Crystal record: Sr2Pd4As3Bi (P-4m2)

This crystal was built from Sr2Pd4As3Sb (P-4m2) by replacing Sb by Bi.

Method
Structure relaxed by r2SCAN in the program VASP. Also run on that structure: the hybrid HSE06 (VASP). Relaxed separately: PBEsol (VASP) and the machine-learned potential PET-MAD-S 1.6.

Computing times, on virtual CPUs of a shared Intel Xeon server
Method | k-points | One run
r2SCAN (VASP) | 7×7×3 | not given
r2SCAN (GPAW) | 7×7×3 | 8.7 min on 8 CPUs
PBEsol (VASP) | 7×7×3 | not given
LAK (VASP) | 7×7×3 | not given
HSE06 (VASP) | 8×8×4 | not given
PET-MAD-S 1.6 | n/a | under 1 s on 1 CPU
One run is the wall time to compute the 10-atom cell from scratch, at fixed geometry with those k-points, plus any analysis of its bands, orbitals and charges, which differs between methods. HSE06 (VASP) takes its exact exchange from every second k-point along each axis.

HSE06 tends to make a metal's bands too wide and its moments too large, so a GGA is often nearer to measurement. The density of states is a broadened average over interpolated bands, and can be 20% or more from the value at the Fermi level itself.

Properties
Formation energy (eV/atom): r2SCAN gives −0.762, PBEsol gives −0.721, PET-MAD-S 1.6 gives −0.772
Volume per atom (Å³): r2SCAN gives 21.31, PBEsol gives 20.74, PET-MAD-S 1.6 gives 21.18
Bulk modulus (GPa): PET-MAD-S 1.6 gives 87
Density of states at E_F (states/eV per atom): r2SCAN gives 0.49, HSE06 gives 0.37, PBEsol gives 0.52

It has no band gap in r2SCAN. It has none in HSE06 either.

Stability
At 0 K, PET-MAD-S 1.6 finds no imaginary vibration in a supercell of 40 atoms.

Structure
Tetragonal, P-4m2 (No. 115), with a = 4.491 Å, c = 10.565 Å
As 1d (0, 0, 1/2), 2g (1/2, 0, 0.1210)
Sr 2g (0, 1/2, 0.2339)
Pd 1a (0, 0, 0), 1b (1/2, 1/2, 0), 2g (1/2, 0, 0.3541)
Bi 1c (1/2, 1/2, 1/2)